Relaxed structures: HgGeS

The outermost plane of Ge on both faces of a (11-20) film of HgGeS was replaced by Si, Sn or Pb. The film has 15 atoms in its cell. They relaxed, at the in-plane lattice that an earlier step gave it.

A (11-20) film of HgGeS, about 9 Å thick, relaxed in PBEsol:
15
Lattice="7.2613 0 0 0 5.904 0 0 0 20.122" pbc="T T F"
Ge 4.32 0.822 6.412
S 3.519 4.558 6.441
Hg 1.083 4.274 7.99
Hg 6.367 0.339 8.086
S 3.015 1.706 8.216
Ge 4.541 3.622 8.291
Ge 4.234 0.777 10.061
Hg 0.154 2.351 10.061
S 3.146 4.605 10.061
Ge 4.541 3.622 11.831
S 3.015 1.706 11.906
Hg 6.367 0.339 12.036
Hg 1.083 4.274 12.132
Ge 4.32 0.822 13.709
S 3.519 4.558 13.681

A (11-20) film of HgGeS, about 9 Å thick, with Si for the outermost Ge, relaxed in PBEsol:
15
Lattice="7.2613 0 0 0 5.904 0 0 0 20.2954" pbc="T T F"
S 3.522 4.65 6.526
Si 4.307 0.796 6.612
Hg 1.081 4.278 8.114
Hg 6.341 0.318 8.158
S 3.007 1.682 8.239
Ge 4.554 3.618 8.33
Ge 4.232 0.801 10.148
Hg 0.169 2.309 10.148
S 3.199 4.582 10.148
Ge 4.554 3.618 11.965
Hg 6.341 0.318 12.137
S 3.007 1.682 12.056
Hg 1.081 4.278 12.181
Si 4.307 0.796 13.683
S 3.522 4.65 13.769

A (11-20) film of HgGeS, about 9 Å thick, with Sn for the outermost Ge, relaxed in PBEsol:
15
Lattice="7.2613 0 0 0 5.904 0 0 0 20.2954" pbc="T T F"
Sn 4.345 0.895 6.289
S 3.518 4.434 6.491
Hg 1.029 4.196 8.003
Hg 6.439 0.409 8.166
S 3.032 1.732 8.363
Ge 4.515 3.66 8.426
Ge 4.246 0.731 10.148
Hg 0.171 2.353 10.148
S 3.051 4.64 10.148
S 3.032 1.732 11.933
Ge 4.515 3.66 11.869
Hg 6.439 0.409 12.129
Hg 1.029 4.196 12.292
S 3.518 4.434 13.804
Sn 4.345 0.895 14.007

A (11-20) film of HgGeS, about 9 Å thick, with Pb for the outermost Ge, relaxed in PBEsol:
15
Lattice="7.2613 0 0 0 5.904 0 0 0 20.2954" pbc="T T F"
Pb 4.334 0.923 6.204
S 3.531 4.333 6.472
Hg 1.031 4.242 7.97
Hg 6.469 0.492 8.176
S 3.017 1.709 8.402
Ge 4.51 3.614 8.438
Ge 4.242 0.688 10.148
Hg 0.161 2.446 10.148
S 3.038 4.617 10.148
S 3.017 1.709 11.893
Ge 4.51 3.614 11.857
Hg 6.469 0.492 12.119
Hg 1.031 4.242 12.325
S 3.531 4.333 13.824
Pb 4.334 0.923 14.091
